Relaxed structures from a DFT study of Gd on Si's site in ZrSiO4 (I41/amd)

They can include metastable forms and reference structures, such as a clean host or a free molecule. Learned potentials proposed many of the starting structures, and made any amorphous part.

A periodic cell (GdO64Si15Zr16, charge -1), relaxed in r2SCAN:
96
Lattice="6.6226 -6.6226 5.988 6.6226 6.6226 5.988 -6.6226 -6.6226 5.988" pbc="T T T"
O -1.232 -1.656 2.668
O 1.202 -1.485 2.663
Si -0.018 -1.627 3.733
Zr 3.514 1.66 3.731
O 3.262 -2.857 4.149
O 3.394 -0.435 4.139
O 0.03 -2.876 4.774
O -0.043 -0.448 4.851
Zr 0.022 -4.969 5.225
Si 3.305 -1.632 5.219
O 4.475 -4.948 5.582
O -4.581 -4.981 5.693
O -2.09 -4.968 5.685
O 2.087 -4.971 5.674
O 4.417 1.66 5.659
O 2.09 -1.597 6.289
O 4.514 -1.632 6.287
O 1.808 1.653 6.378
Zr 6.593 -1.672 6.643
Zr 6.588 4.969 6.632
Si -3.324 -4.968 6.707
Si 3.333 -4.967 6.729
Zr -0.008 -1.66 6.706
O 6.415 -6.327 6.828
O 6.484 -3.626 6.851
Si 3.299 1.654 6.856
O 0.051 -6.181 7.121
O 0.054 -3.757 7.12
O 6.594 0.44 7.165
O 6.604 2.866 7.168
O -3.435 -6.163 7.807
O 3.377 -6.198 7.777
O -3.432 -3.77 7.803
O 3.369 -3.743 7.785
O 3.491 0.422 7.899
O 3.484 2.884 7.904
Zr -3.324 -8.287 8.227
Zr 3.326 -8.278 8.225
Si 0.137 -4.969 8.2
Gd 7.185 -5.01 8.218
Zr 3.329 -1.661 8.226
Si 6.601 1.652 8.239
O -1.239 -8.158 8.606
O 1.223 -8.217 8.599
O -1.237 -1.785 8.604
O 1.226 -1.725 8.594
O 7.833 -1.787 8.657
O 5.395 -1.672 8.654
O -1.086 -4.97 9.266
O 1.331 -4.971 9.276
O 7.836 1.648 9.298
O 5.422 1.657 9.356
O 5.468 -4.968 9.481
Si -0.001 -1.725 9.649
Si -0.005 -8.217 9.654
Zr 3.468 -4.968 9.742
Si 6.608 -1.684 9.722
Zr 3.317 1.653 9.746
Zr 9.913 1.657 9.738
O 8.223 -4.968 10.027
O 3.324 -7.064 10.148
O 10.002 -2.872 10.122
O 9.905 -0.448 10.145
O 3.262 -9.506 10.178
O 3.32 -2.874 10.152
O 3.271 -0.434 10.173
O -0.012 -9.471 10.636
O -0.003 -0.469 10.626
O 0 -7.024 10.763
O 0.003 -2.918 10.759
O 6.588 -2.863 10.84
O 6.636 -0.438 10.767
Zr -0.082 -11.592 11.128
Si 3.293 -8.274 11.222
Zr 0.046 -4.972 11.24
Si 3.292 -1.662 11.223
Si 9.925 -1.679 11.207
Zr 6.612 -4.965 11.368
O 2.062 -4.972 11.672
O 4.486 -4.963 11.715
O 4.507 -8.324 12.295
O 2.079 -8.234 12.293
O 2.076 -1.692 12.292
O 8.708 -1.706 12.277
O 11.132 -1.708 12.275
O 4.504 -1.614 12.299
Zr 6.613 -1.653 12.696
Si 3.264 -4.967 12.752
O 6.425 -6.243 13.228
O 6.427 -3.693 13.229
O 3.269 -6.19 13.817
O 3.259 -3.741 13.815
Zr 3.299 -8.267 14.213
Si 6.603 -4.968 14.214
O 5.368 -4.966 15.286
O 7.849 -4.969 15.251

A periodic cell (GdO64Si15Zr16, charge +1), relaxed in r2SCAN:
96
Lattice="6.6226 -6.6226 5.988 6.6226 6.6226 5.988 -6.6226 -6.6226 5.988" pbc="T T T"
O -1.244 -1.679 2.657
O 1.191 -1.418 2.671
Zr 3.706 1.678 3.637
Si -0.037 -1.617 3.731
O 3.261 -2.821 4.135
O 3.387 -0.373 4.149
O 0.017 -2.86 4.772
O -0.049 -0.409 4.831
Zr 0.009 -4.964 5.2
Si 3.308 -1.607 5.215
O 4.485 -4.924 5.608
O 4.496 1.689 5.62
O -4.556 -4.996 5.661
O -2.078 -4.959 5.684
O 2.088 -4.965 5.672
O 1.926 1.332 5.873
O 2.086 -1.612 6.28
O 4.517 -1.637 6.288
Zr 6.583 4.972 6.639
Si -3.32 -4.96 6.684
Si 3.33 -4.964 6.732
Zr 0 -1.667 6.706
Zr 6.602 -1.711 6.677
Si 3.369 1.64 6.76
O 6.461 -6.289 6.905
O 6.635 -3.697 6.97
O 0.083 -6.183 7.106
O 0.085 -3.75 7.106
O 6.603 0.431 7.158
O 6.621 2.871 7.162
O 3.369 -6.195 7.783
O -3.45 -6.133 7.829
O -3.443 -3.786 7.823
O 3.363 -3.751 7.803
O 3.329 0.429 7.803
O 3.273 2.874 7.771
Zr -3.33 -8.29 8.224
Zr 3.309 -8.264 8.209
Si 0.213 -4.967 8.157
Zr 3.318 -1.684 8.216
Si 6.587 1.649 8.227
Gd 7.286 -5.116 8.36
O -1.24 -8.192 8.611
O 1.214 -8.232 8.609
O -1.232 -1.759 8.595
O 1.221 -1.707 8.603
O 5.39 -1.667 8.639
O 7.84 -1.791 8.69
O -1.019 -4.972 9.225
O 1.361 -4.972 9.27
O 5.362 1.666 9.293
O 7.803 1.651 9.311
O 5.486 -4.964 9.521
Si -0.011 -8.235 9.677
Zr 3.434 -4.968 9.726
Si -0.008 -1.709 9.662
Si 6.59 -1.685 9.726
Zr 3.274 1.651 9.721
Zr 9.89 1.669 9.769
O 3.27 -9.509 10.141
O 3.328 -7.057 10.149
O 10.048 -2.889 10.115
O 3.292 -0.433 10.14
O 9.918 -0.448 10.141
O 3.321 -2.88 10.16
O 8.341 -4.842 10.458
O -0.026 -9.475 10.696
O -0.03 -0.465 10.669
O -0.008 -7.026 10.764
O -0.004 -2.92 10.753
O 6.542 -2.87 10.848
O 6.607 -0.436 10.768
Zr -0.075 -11.587 11.203
Si 3.295 -8.284 11.21
Zr 0.08 -4.981 11.248
Si 9.935 -1.679 11.196
Si 3.294 -1.65 11.215
Zr 6.362 -4.958 11.415
O 2.046 -4.973 11.663
O 4.404 -4.95 11.76
O 8.699 -1.709 12.246
O 4.51 -8.319 12.289
O 2.085 -8.249 12.292
O 2.076 -1.664 12.289
O 11.129 -1.698 12.282
O 4.499 -1.612 12.309
Zr 6.616 -1.636 12.697
Si 3.179 -4.96 12.795
O 6.478 -6.21 13.228
O 6.559 -3.739 13.208
O 3.225 -6.183 13.838
O 3.202 -3.73 13.834
Zr 3.296 -8.246 14.209
Si 6.568 -4.97 14.272
O 7.824 -4.981 15.279
O 5.333 -4.937 15.302

A periodic cell (GdO64Si15Zr16, charge +3), relaxed in r2SCAN:
96
Lattice="6.6226 -6.6226 5.988 6.6226 6.6226 5.988 -6.6226 -6.6226 5.988" pbc="T T T"
O -1.202 -1.571 2.61
O 1.204 -1.595 2.645
O 1.42 1.262 3.592
Si -0.014 -1.629 3.732
Zr 3.461 1.499 3.901
O 3.291 -2.959 4.164
O 3.388 -0.544 4.182
O -0.022 -2.888 4.761
O -0.094 -0.469 4.857
Zr -0.002 -4.949 5.245
Si 3.277 -1.75 5.243
O 4.454 -5.177 5.539
O -2.216 -4.985 5.61
O 2.046 -5.001 5.647
O 4.64 1.614 5.719
O 2.194 1.64 5.781
O -4.839 -5.005 6.141
O 2.057 -1.702 6.307
O 4.493 -1.67 6.313
Zr 6.506 -1.434 6.649
Si 3.289 -5.029 6.691
Zr -0.015 -1.653 6.73
Si -3.312 -5.076 6.779
Si 3.425 1.634 6.796
Zr 6.628 4.846 6.755
O 5.96 -3.882 6.934
O -0.037 -3.739 7.137
O 6.679 0.499 7.118
O -0.029 -6.181 7.159
O 6.657 2.882 7.157
O 3.309 -3.786 7.747
O -3.157 -6.269 7.843
O 3.284 -6.216 7.808
O 3.391 0.408 7.85
O 3.436 2.864 7.841
O 5.806 -5.199 7.851
O -3.303 -3.816 7.856
Zr -3.292 -8.338 8.222
Zr 3.298 -8.294 8.232
Si 0.005 -4.952 8.211
Gd 7.725 -3.872 8.222
Zr 3.27 -1.696 8.232
Si 6.656 1.673 8.238
O -1.207 -8.32 8.636
O 5.392 -1.581 8.617
O 7.799 -1.617 8.59
O 1.222 -8.273 8.657
O -1.198 -1.596 8.706
O 1.216 -1.602 8.682
O 5.425 -4.893 9.139
O -1.162 -4.927 9.329
O 1.237 -4.941 9.271
O 5.437 1.633 9.296
O 7.861 1.633 9.294
Si -0.002 -8.261 9.711
Zr 3.271 -4.994 9.689
Si 6.582 -1.595 9.718
Zr 3.375 1.63 9.675
Zr 9.914 1.604 9.675
Si 0.026 -1.592 9.779
O 3.307 -2.881 10.108
O 9.858 -2.93 10.123
O 9.883 -0.495 10.105
O 3.272 -9.55 10.166
O 3.28 -7.098 10.176
O 3.257 -0.424 10.194
O 6.727 -2.972 10.563
O -0.023 -9.449 10.83
O -0.015 -7.012 10.76
O 0.033 -2.848 10.81
O 6.605 -0.448 10.83
O 0.013 -0.407 10.931
Zr -0.117 -11.538 11.055
Si 3.266 -8.335 11.24
Zr 6.776 -5.042 11.237
Zr 0.082 -4.913 11.178
Si 3.309 -1.684 11.219
Si 9.91 -1.708 11.207
O 4.604 -4.969 11.531
O 2.143 -4.965 11.617
O 4.562 -1.73 12.25
O 2.034 -8.405 12.327
O 4.496 -8.328 12.32
O 2.099 -1.679 12.314
O 8.709 -1.686 12.302
O 11.159 -1.685 12.257
Si 3.409 -4.969 12.647
Zr 6.625 -1.652 12.737
O 6.69 -6.191 13.149
O 6.702 -3.737 13.095
O 3.366 -6.2 13.724
O 3.363 -3.778 13.751
Zr 3.416 -8.218 14.219
Si 6.689 -4.942 14.174
O 5.431 -4.946 15.215
O 7.869 -4.932 15.316

A periodic cell (GdO64Si15Zr16, atomic moments summing to 0.9 μB), relaxed in r2SCAN:
96
Lattice="6.6226 -6.6226 5.988 6.6226 6.6226 5.988 -6.6226 -6.6226 5.988" pbc="T T T"
O 1.166 -1.389 2.638
O -1.252 -1.686 2.672
Si -0.034 -1.622 3.73
Zr 3.58 1.689 3.742
O 3.239 -2.821 4.131
O 3.356 -0.385 4.172
O 0.04 -2.866 4.767
O -0.026 -0.424 4.832
Zr 0.011 -4.967 5.216
Si 3.303 -1.618 5.225
O 4.464 -4.881 5.58
O -4.584 -5.019 5.717
O -2.096 -4.975 5.678
O 2.078 -4.963 5.679
O 4.517 1.673 5.665
O 1.954 1.565 6.047
O 4.522 -1.653 6.286
O 2.093 -1.613 6.299
Zr 6.569 4.933 6.615
Si -3.316 -4.954 6.716
Si 3.328 -4.96 6.73
Zr 0.003 -1.661 6.704
Zr 6.605 -1.73 6.684
O 6.262 -6.349 6.806
Si 3.373 1.646 6.814
O 6.611 -3.71 6.944
O 0.05 -6.179 7.12
O 0.048 -3.753 7.116
O 6.619 0.419 7.165
O 6.625 2.858 7.168
O 3.372 -6.199 7.771
O -3.458 -6.134 7.846
O -3.37 -3.756 7.813
O 3.367 -3.752 7.807
O 3.42 0.421 7.86
O 3.383 2.871 7.862
Zr -3.332 -8.275 8.23
Zr 3.307 -8.273 8.224
Gd 7.219 -5.248 8.238
Si 0.146 -4.965 8.187
Zr 3.328 -1.68 8.226
Si 6.601 1.634 8.232
O -1.25 -8.185 8.625
O 1.209 -8.235 8.614
O -1.225 -1.74 8.595
O 1.232 -1.743 8.594
O 5.399 -1.674 8.644
O 7.845 -1.765 8.689
O -1.085 -4.978 9.248
O 1.328 -4.977 9.276
O 7.821 1.65 9.309
O 5.395 1.654 9.322
O 5.478 -4.987 9.492
Si 0.006 -1.722 9.649
Si -0.014 -8.237 9.678
Zr 3.457 -4.97 9.735
Si 6.601 -1.68 9.729
Zr 3.298 1.647 9.744
Zr 9.892 1.672 9.75
O 8.195 -4.768 10.047
O 3.317 -7.064 10.146
O 10.039 -2.867 10.133
O 3.258 -9.514 10.177
O 3.327 -2.88 10.167
O 3.278 -0.439 10.156
O 9.917 -0.435 10.158
O 0.027 -0.471 10.634
O -0.028 -9.484 10.682
O -0.01 -2.926 10.75
O 0 -7.04 10.775
O 6.62 -0.427 10.77
O 6.527 -2.841 10.866
Zr -0.09 -11.591 11.156
Si 3.294 -8.277 11.222
Zr 0.079 -4.998 11.236
Si 3.288 -1.654 11.225
Si 9.921 -1.669 11.212
Zr 6.516 -4.94 11.355
O 2.075 -4.971 11.663
O 4.475 -4.956 11.74
O 4.52 -8.298 12.284
O 2.087 -8.246 12.304
O 2.068 -1.67 12.294
O 8.692 -1.699 12.268
O 11.115 -1.735 12.29
O 4.489 -1.595 12.32
Zr 6.606 -1.636 12.703
Si 3.245 -4.959 12.77
O 6.526 -6.209 13.206
O 6.531 -3.718 13.212
O 3.259 -6.18 13.829
O 3.235 -3.726 13.819
Zr 3.3 -8.257 14.216
Si 6.59 -4.967 14.242
O 5.351 -4.96 15.281
O 7.841 -4.965 15.267

A periodic cell (GdO64Si15Zr16, atomic moments summing to 1 μB), relaxed in r2SCAN:
96
Lattice="6.6226 -6.6226 5.988 6.6226 6.6226 5.988 -6.6226 -6.6226 5.988" pbc="T T T"
O 1.172 -1.451 2.597
O -1.22 -1.68 2.658
Si -0.006 -1.654 3.725
Zr 3.459 1.692 3.849
O 3.254 -2.835 4.12
O 3.341 -0.412 4.169
O 0.051 -2.876 4.775
O 0.068 -0.406 4.762
Zr 0.021 -4.98 5.233
Si 3.324 -1.644 5.226
O 4.49 -4.86 5.572
O -4.549 -5.017 5.685
O -2.085 -5.016 5.688
O 2.092 -4.968 5.678
O 4.602 1.662 5.704
O 2.134 1.598 5.818
O 4.552 -1.685 6.278
O 2.118 -1.643 6.304
Zr 6.598 4.787 6.628
O 6.222 -6.438 6.651
Si 3.346 -4.962 6.721
Si -3.31 -4.949 6.737
Zr 6.641 -1.794 6.708
Zr 0.03 -1.66 6.702
Si 3.392 1.637 6.802
O 6.676 -3.799 6.96
O 0.036 -6.181 7.133
O 0.028 -3.754 7.131
O 6.655 0.363 7.168
O 6.666 2.799 7.181
O 3.401 -6.21 7.755
O 3.367 -3.764 7.812
O -3.269 -3.731 7.795
O -3.529 -6.13 7.86
O 3.419 0.408 7.851
O 3.38 2.86 7.86
Zr -3.306 -8.272 8.226
Zr 3.315 -8.284 8.221
Gd 7.111 -5.485 8.227
Si 0.079 -4.967 8.212
Zr 3.352 -1.688 8.225
Si 6.634 1.566 8.242
O -1.23 -8.213 8.628
O 1.227 -8.247 8.613
O 1.253 -1.754 8.601
O -1.197 -1.715 8.588
O 5.428 -1.707 8.637
O 7.873 -1.729 8.689
O -1.152 -5.001 9.274
O 1.287 -4.99 9.282
O 5.42 1.63 9.32
O 7.847 1.621 9.319
O 5.446 -5.012 9.488
Si 0.023 -1.726 9.648
Si 0.008 -8.248 9.676
Zr 3.448 -4.976 9.743
O 8.077 -4.53 9.738
Si 6.628 -1.681 9.725
Zr 3.327 1.634 9.746
Zr 9.921 1.664 9.735
O 3.316 -7.074 10.133
O 10.057 -2.851 10.14
O 3.305 -0.453 10.145
O 3.308 -9.519 10.172
O 3.345 -2.887 10.17
O 9.967 -0.424 10.17
O 0.07 -0.446 10.607
O 0.001 -9.492 10.689
O 0 -2.932 10.75
O 0.024 -7.071 10.783
O 6.633 -0.429 10.771
O 6.525 -2.821 10.877
Zr -0.039 -11.553 11.121
Si 3.324 -8.281 11.218
Zr 0.083 -5.051 11.216
Si 3.305 -1.659 11.221
Si 9.948 -1.657 11.219
Zr 6.614 -4.91 11.3
O 2.111 -4.984 11.653
O 4.539 -4.956 11.746
O 2.116 -8.278 12.3
O 4.563 -8.256 12.261
O 11.143 -1.775 12.296
O 2.072 -1.679 12.277
O 8.714 -1.674 12.268
O 4.496 -1.588 12.329
Zr 6.623 -1.631 12.7
Si 3.293 -4.966 12.757
O 6.633 -6.201 13.156
O 6.626 -3.724 13.175
O 3.29 -6.185 13.822
O 3.251 -3.728 13.806
Zr 3.325 -8.277 14.213
Si 6.639 -4.971 14.207
O 5.39 -4.95 15.238
O 7.869 -4.959 15.26

A periodic cell (GdO64Si15Zr16, charge -1), relaxed in r2SCAN:
96
Lattice="6.6226 -6.6226 5.988 6.6226 6.6226 5.988 -6.6226 -6.6226 5.988" pbc="T T T"
O -1.19 -1.588 2.648
O 1.256 -1.594 2.715
Si 0.004 -1.635 3.742
O 1.455 1.164 3.77
Zr 3.385 1.598 3.901
O 3.461 -0.489 4.139
O 3.341 -2.907 4.199
O 0.001 -2.894 4.779
O -0.132 -0.508 4.905
Zr 0.007 -4.957 5.232
Si 3.309 -1.66 5.232
O 4.461 -5.111 5.564
O 2.072 -4.967 5.685
O -4.557 -4.898 5.692
O -2.098 -4.91 5.693
O 4.601 1.648 5.725
O 2.15 1.77 5.866
O 2.065 -1.632 6.269
O 4.481 -1.498 6.322
Zr 6.57 -1.571 6.55
Si -3.323 -4.989 6.748
Si 3.331 -4.967 6.722
O 6.13 -3.504 6.67
Zr -0.014 -1.681 6.728
Zr 6.643 5.127 6.709
Si 3.406 1.696 6.832
O 6.689 -6.127 6.972
O -0.002 -6.172 7.127
O 0.014 -3.749 7.14
O 6.655 0.48 7.165
O 6.648 2.934 7.176
O 3.376 -3.713 7.747
O -3.271 -6.225 7.777
O 3.365 -6.16 7.818
O -3.545 -3.815 7.874
O 3.361 0.465 7.881
O 3.457 2.92 7.882
Zr -3.291 -8.282 8.227
Zr 3.356 -8.235 8.224
Si 0.045 -4.964 8.223
Gd 7.113 -4.418 8.247
Zr 3.309 -1.638 8.225
Si 6.626 1.707 8.228
O -1.186 -8.231 8.569
O 1.267 -8.122 8.561
O 7.776 -1.879 8.571
O -1.239 -1.704 8.64
O 1.215 -1.673 8.621
O 5.368 -1.629 8.672
O -1.181 -4.932 9.285
O 1.271 -4.939 9.277
O 5.418 1.657 9.324
O 7.84 1.671 9.313
O 5.438 -4.927 9.494
Si 0.047 -8.18 9.616
Zr 3.449 -4.952 9.749
Si -0.002 -1.661 9.693
Si 6.604 -1.66 9.702
Zr 9.91 1.638 9.73
Zr 3.314 1.685 9.761
O 3.307 -9.469 10.146
O 3.297 -2.857 10.132
O 9.856 -0.479 10.102
O 3.346 -7.042 10.177
O 9.958 -2.894 10.156
O 3.289 -0.409 10.188
O 0.142 -9.434 10.577
O -0.007 -6.984 10.722
O 6.697 -2.912 10.738
O -0.01 -0.413 10.7
O 0.021 -2.848 10.791
O 6.678 -0.443 10.761
Zr -0.07 -11.545 11.151
Si 3.305 -8.27 11.228
Zr 0.068 -4.889 11.22
Si 3.315 -1.655 11.22
Si 9.946 -1.666 11.211
Zr 6.663 -5.046 11.296
O 4.551 -4.975 11.749
O 2.114 -4.948 11.651
O 4.564 -1.688 12.249
O 4.493 -8.357 12.337
O 2.078 -8.256 12.284
O 2.115 -1.665 12.309
O 8.743 -1.668 12.288
O 11.173 -1.616 12.265
Zr 6.655 -1.653 12.677
Si 3.301 -4.969 12.751
O 6.631 -6.204 13.188
O 6.644 -3.722 13.159
O 3.259 -6.208 13.803
O 3.287 -3.753 13.823
Zr 3.299 -8.294 14.214
Si 6.641 -4.948 14.215
O 5.386 -4.95 15.243
O 7.869 -4.954 15.267

A periodic cell (GdO64Si15Zr16, charge -1), relaxed in r2SCAN:
96
Lattice="6.6226 -6.6226 5.988 6.6226 6.6226 5.988 -6.6226 -6.6226 5.988" pbc="T T T"
O -1.237 -1.672 2.676
O 1.2 -1.507 2.657
Si -0.016 -1.632 3.73
Zr 3.441 1.655 3.942
O 3.279 -2.865 4.151
O 3.349 -0.441 4.17
O 0.022 -2.877 4.78
O -0.02 -0.453 4.845
Zr 0.006 -4.964 5.238
Si 3.297 -1.652 5.232
O 4.444 -4.972 5.542
O -2.122 -4.971 5.687
O 2.065 -4.964 5.688
O 4.619 1.655 5.748
O -4.628 -4.964 5.778
O 2.14 1.616 5.986
O 2.086 -1.653 6.302
O 4.506 -1.587 6.294
Zr 6.591 -1.655 6.639
Zr 6.59 4.966 6.639
Si 3.325 -4.968 6.72
Zr -0.002 -1.667 6.705
O 6.324 -6.344 6.82
Si -3.321 -4.966 6.758
O 6.319 -3.595 6.819
Si 3.433 1.647 6.872
O 0.004 -6.174 7.131
O 0.003 -3.755 7.132
O 6.654 0.436 7.181
O 6.652 2.874 7.179
O -3.441 -6.169 7.84
O 3.379 -6.192 7.777
O -3.422 -3.756 7.832
O 3.386 -3.745 7.777
O 3.462 0.424 7.925
O 3.441 2.881 7.913
Gd 7.209 -4.965 8.062
Zr -3.326 -8.271 8.229
Zr 3.326 -8.267 8.23
Si 0.066 -4.965 8.222
Zr 3.328 -1.671 8.232
Si 6.619 1.656 8.24
O -1.233 -8.198 8.608
O 1.23 -8.188 8.596
O -1.23 -1.732 8.603
O 1.232 -1.742 8.598
O 7.823 -1.814 8.65
O 5.387 -1.637 8.661
O -1.159 -4.968 9.286
O 1.292 -4.965 9.271
O 5.417 1.661 9.342
O 7.835 1.659 9.319
O 5.487 -4.972 9.455
Si 0.006 -8.22 9.653
Zr 3.503 -4.968 9.727
Si 0.005 -1.714 9.651
Si 6.605 -1.676 9.72
Zr 9.894 1.656 9.716
Zr 3.31 1.655 9.771
O 8.117 -4.894 9.861
O 3.331 -7.061 10.149
O 9.896 -0.446 10.139
O 3.26 -9.506 10.187
O 3.335 -2.873 10.15
O 10 -2.868 10.161
O 3.257 -0.429 10.19
O 0.026 -9.483 10.619
O 0.02 -0.451 10.619
O 0.002 -7.031 10.762
O 0.001 -2.903 10.76
O 6.574 -2.845 10.845
O 6.648 -0.426 10.765
Zr -0.119 -11.591 11.102
Si 3.295 -8.27 11.227
Zr 0.096 -4.967 11.22
Si 3.295 -1.664 11.228
Si 9.923 -1.658 11.22
Zr 6.665 -4.962 11.298
O 2.118 -4.966 11.649
O 4.548 -4.965 11.729
O 4.513 -8.304 12.297
O 2.08 -8.248 12.296
O 2.079 -1.691 12.296
O 8.706 -1.667 12.284
O 11.127 -1.716 12.288
O 4.509 -1.62 12.303
Si 3.306 -4.967 12.743
Zr 6.618 -1.638 12.694
O 6.609 -6.215 13.182
O 6.621 -3.719 13.182
O 3.274 -6.193 13.808
O 3.275 -3.741 13.808
Zr 3.3 -8.286 14.218
Si 6.64 -4.967 14.207
O 5.376 -4.964 15.229
O 7.862 -4.971 15.27

A periodic cell (GdO64Si15Zr16, atomic moments summing to 1 μB), relaxed in r2SCAN:
96
Lattice="6.6226 -6.6226 5.988 6.6226 6.6226 5.988 -6.6226 -6.6226 5.988" pbc="T T T"
O -1.198 -1.599 2.648
O 1.246 -1.584 2.706
Si -0.002 -1.629 3.74
O 1.455 1.193 3.76
Zr 3.467 1.618 3.857
O 3.337 -2.886 4.186
O 3.428 -0.461 4.152
O 0.002 -2.883 4.783
O -0.105 -0.489 4.894
Zr 0.013 -4.953 5.231
Si 3.315 -1.653 5.234
O 4.48 -5.079 5.571
O 2.084 -4.965 5.681
O -4.557 -4.906 5.692
O -2.093 -4.914 5.69
O 4.598 1.65 5.71
O 2.131 1.718 5.811
O 2.081 -1.635 6.281
O 4.51 -1.532 6.311
Zr 6.589 -1.484 6.608
Si -3.317 -4.983 6.741
Si 3.338 -4.971 6.723
O 6.165 -3.501 6.678
Zr -0.008 -1.676 6.717
Zr 6.637 5.102 6.711
Si 3.385 1.676 6.803
O 6.679 -6.137 6.956
O 0.018 -6.178 7.134
O 0.029 -3.75 7.133
O 6.66 0.508 7.175
O 6.649 2.944 7.173
O -3.266 -6.203 7.797
O 3.36 -6.166 7.817
O 3.388 -3.723 7.757
O -3.533 -3.808 7.873
O 3.362 0.453 7.861
O 3.413 2.905 7.851
Zr -3.303 -8.282 8.222
Zr 3.349 -8.243 8.228
Si 0.072 -4.963 8.213
Gd 7.12 -4.443 8.234
Zr 3.309 -1.647 8.226
Si 6.627 1.736 8.242
O -1.202 -8.23 8.593
O 1.25 -8.175 8.6
O 7.784 -1.864 8.577
O -1.236 -1.717 8.635
O 1.219 -1.682 8.617
O 5.392 -1.619 8.652
O -1.156 -4.928 9.278
O 1.283 -4.939 9.28
O 5.411 1.676 9.32
O 7.84 1.686 9.32
O 5.439 -4.92 9.499
Si 0.021 -8.202 9.649
Zr 3.439 -4.955 9.748
Si 0.001 -1.68 9.683
Si 6.609 -1.657 9.712
Zr 9.913 1.647 9.734
Zr 3.317 1.682 9.747
O 3.301 -9.476 10.145
O 3.31 -2.855 10.134
O 9.863 -0.476 10.108
O 3.342 -7.043 10.175
O 9.956 -2.898 10.157
O 3.298 -0.409 10.178
O 0.074 -9.462 10.635
O -0.007 -6.99 10.742
O 6.691 -2.908 10.748
O -0.006 -0.433 10.695
O 0.019 -2.858 10.788
O 6.673 -0.438 10.766
Zr -0.05 -11.612 11.125
Si 3.302 -8.272 11.225
Zr 0.078 -4.882 11.218
Si 3.319 -1.651 11.22
Si 9.941 -1.666 11.215
Zr 6.605 -5.025 11.313
O 4.535 -4.972 11.748
O 2.105 -4.948 11.654
O 2.068 -8.255 12.281
O 4.492 -8.35 12.332
O 2.112 -1.654 12.303
O 4.562 -1.677 12.26
O 8.737 -1.668 12.295
O 11.17 -1.622 12.267
Zr 6.649 -1.65 12.694
Si 3.287 -4.966 12.757
O 6.62 -6.209 13.185
O 6.633 -3.728 13.158
O 3.249 -6.204 13.806
O 3.283 -3.749 13.825
Zr 3.313 -8.278 14.212
Si 6.632 -4.957 14.212
O 5.382 -4.968 15.242
O 7.861 -4.962 15.266
